Relaxed structures: YRh3Si2

In YRh3Si2, every Rh atom was replaced by Ni, Ir or Au. Each began in the structure of YRh3Si2, and the atoms and the lattice relaxed within its symmetry.

YRh3Si2 (P6/mmm), unstable to distortion according to a learned potential, relaxed in r2SCAN (our DFT code):
{"group": "P6/mmm", "cell": {"a": 5.507, "c": 3.625}, "sites": [["Rh", "3g", 0, 0.5, 0.5], ["Si", "2c", "1/3", "2/3", 0], ["Y", "1a", 0, 0, 0]]}

YRh3Si2 (P6/mmm), unstable to distortion according to a learned potential, relaxed in PBEsol (GPAW):
{"group": "P6/mmm", "cell": {"a": 5.474, "c": 3.644}, "sites": [["Rh", "3g", 0, 0.5, 0.5], ["Si", "2c", "1/3", "2/3", 0], ["Y", "1a", 0, 0, 0]]}

YRh3Si2 (P6/mmm), unstable to distortion according to a learned potential, relaxed in AM05 (VASP):
{"group": "P6/mmm", "cell": {"a": 5.452, "c": 3.631}, "sites": [["Rh", "3g", 0, 0.5, 0.5], ["Si", "2c", "1/3", "2/3", 0], ["Y", "1a", 0, 0, 0]]}

YRh3Si2 (P6/mmm), unstable to distortion according to a learned potential, relaxed in HSE06 (our DFT code):
{"group": "P6/mmm", "cell": {"a": 5.488, "c": 3.613}, "sites": [["Rh", "3g", 0, 0.5, 0.5], ["Si", "2c", "1/3", "2/3", 0], ["Y", "1a", 0, 0, 0]]}

YRh3Si2 (P6/mmm), unstable to distortion according to a learned potential, relaxed in LDA (SIESTA):
{"group": "P6/mmm", "cell": {"a": 5.43, "c": 3.627}, "sites": [["Rh", "3g", 0, 0.5, 0.5], ["Si", "2c", "1/3", "2/3", 0], ["Y", "1a", 0, 0, 0]]}

YNi3Si2 (P6/mmm), relaxed in PBEsol (GPAW):
{"group": "P6/mmm", "cell": {"a": 5.127, "c": 3.588}, "sites": [["Ni", "3g", 0, 0.5, 0.5], ["Si", "2c", "1/3", "2/3", 0], ["Y", "1a", 0, 0, 0]]}

YNi3Si2 (P6/mmm), relaxed in AM05 (VASP):
{"group": "P6/mmm", "cell": {"a": 5.116, "c": 3.582}, "sites": [["Ni", "3g", 0, 0.5, 0.5], ["Si", "2c", "1/3", "2/3", 0], ["Y", "1a", 0, 0, 0]]}

YNi3Si2 (P6/mmm), relaxed in HSE06 (our DFT code):
{"group": "P6/mmm", "cell": {"a": 5.164, "c": 3.567}, "sites": [["Ni", "3g", 0, 0.5, 0.5], ["Si", "2c", "1/3", "2/3", 0], ["Y", "1a", 0, 0, 0]]}

YNi3Si2 (P6/mmm), relaxed in LDA (SIESTA):
{"group": "P6/mmm", "cell": {"a": 5.054, "c": 3.561}, "sites": [["Ni", "3g", 0, 0.5, 0.5], ["Si", "2c", "1/3", "2/3", 0], ["Y", "1a", 0, 0, 0]]}

YIr3Si2 (P6/mmm), unstable to distortion according to a learned potential, relaxed in PBEsol (GPAW):
{"group": "P6/mmm", "cell": {"a": 5.486, "c": 3.677}, "sites": [["Ir", "3g", 0, 0.5, 0.5], ["Si", "2c", "1/3", "2/3", 0], ["Y", "1a", 0, 0, 0]]}

YIr3Si2 (P6/mmm), unstable to distortion according to a learned potential, relaxed in AM05 (VASP):
{"group": "P6/mmm", "cell": {"a": 5.478, "c": 3.669}, "sites": [["Ir", "3g", 0, 0.5, 0.5], ["Si", "2c", "1/3", "2/3", 0], ["Y", "1a", 0, 0, 0]]}

YIr3Si2 (P6/mmm), unstable to distortion according to a learned potential, relaxed in HSE06 (our DFT code):
{"group": "P6/mmm", "cell": {"a": 5.52, "c": 3.637}, "sites": [["Ir", "3g", 0, 0.5, 0.5], ["Si", "2c", "1/3", "2/3", 0], ["Y", "1a", 0, 0, 0]]}

YIr3Si2 (P6/mmm), unstable to distortion according to a learned potential, relaxed in LDA (SIESTA):
{"group": "P6/mmm", "cell": {"a": 5.463, "c": 3.657}, "sites": [["Ir", "3g", 0, 0.5, 0.5], ["Si", "2c", "1/3", "2/3", 0], ["Y", "1a", 0, 0, 0]]}

YAu3Si2 (P6/mmm), unstable to distortion according to a learned potential, relaxed in PBEsol (GPAW):
{"group": "P6/mmm", "cell": {"a": 5.703, "c": 3.951}, "sites": [["Au", "3g", 0, 0.5, 0.5], ["Si", "2c", "1/3", "2/3", 0], ["Y", "1a", 0, 0, 0]]}

YAu3Si2 (P6/mmm), unstable to distortion according to a learned potential, relaxed in AM05 (VASP):
{"group": "P6/mmm", "cell": {"a": 5.664, "c": 3.934}, "sites": [["Au", "3g", 0, 0.5, 0.5], ["Si", "2c", "1/3", "2/3", 0], ["Y", "1a", 0, 0, 0]]}

YAu3Si2 (P6/mmm), unstable to distortion according to a learned potential, relaxed in HSE06 (our DFT code):
{"group": "P6/mmm", "cell": {"a": 5.717, "c": 3.959}, "sites": [["Au", "3g", 0, 0.5, 0.5], ["Si", "2c", "1/3", "2/3", 0], ["Y", "1a", 0, 0, 0]]}

YAu3Si2 (P6/mmm), unstable to distortion according to a learned potential, relaxed in LDA (SIESTA):
{"group": "P6/mmm", "cell": {"a": 5.644, "c": 3.936}, "sites": [["Au", "3g", 0, 0.5, 0.5], ["Si", "2c", "1/3", "2/3", 0], ["Y", "1a", 0, 0, 0]]}

YNi3Si2 (P6/mmm), held on the lattice of YRh3Si2, spin-polarized, relaxed in r2SCAN (our DFT code):
{"group": "P6/mmm", "cell": {"a": 5.507, "c": 3.625}, "sites": [["Ni", "3g", 0, 0.5, 0.5], ["Si", "2c", "1/3", "2/3", 0], ["Y", "1a", 0, 0, 0]]}

YNi3Si2 (P6/mmm), held on the lattice of YRh3Si2, spin-polarized, relaxed in PBEsol (GPAW):
{"group": "P6/mmm", "cell": {"a": 5.474, "c": 3.644}, "sites": [["Ni", "3g", 0, 0.5, 0.5], ["Si", "2c", "1/3", "2/3", 0], ["Y", "1a", 0, 0, 0]]}

YNi3Si2 (P6/mmm), held on the lattice of YRh3Si2, spin-polarized, relaxed in AM05 (VASP):
{"group": "P6/mmm", "cell": {"a": 5.452, "c": 3.631}, "sites": [["Ni", "3g", 0, 0.5, 0.5], ["Si", "2c", "1/3", "2/3", 0], ["Y", "1a", 0, 0, 0]]}

YNi3Si2 (P6/mmm), held on the lattice of YRh3Si2, spin-polarized, relaxed in HSE06 (our DFT code) (doubtful):
{"group": "P6/mmm", "cell": {"a": 5.488, "c": 3.613}, "sites": [["Ni", "3g", 0, 0.5, 0.5], ["Si", "2c", "1/3", "2/3", 0], ["Y", "1a", 0, 0, 0]]}

YNi3Si2 (P6/mmm), held on the lattice of YRh3Si2, spin-polarized, relaxed in LDA (SIESTA):
{"group": "P6/mmm", "cell": {"a": 5.43, "c": 3.627}, "sites": [["Ni", "3g", 0, 0.5, 0.5], ["Si", "2c", "1/3", "2/3", 0], ["Y", "1a", 0, 0, 0]]}
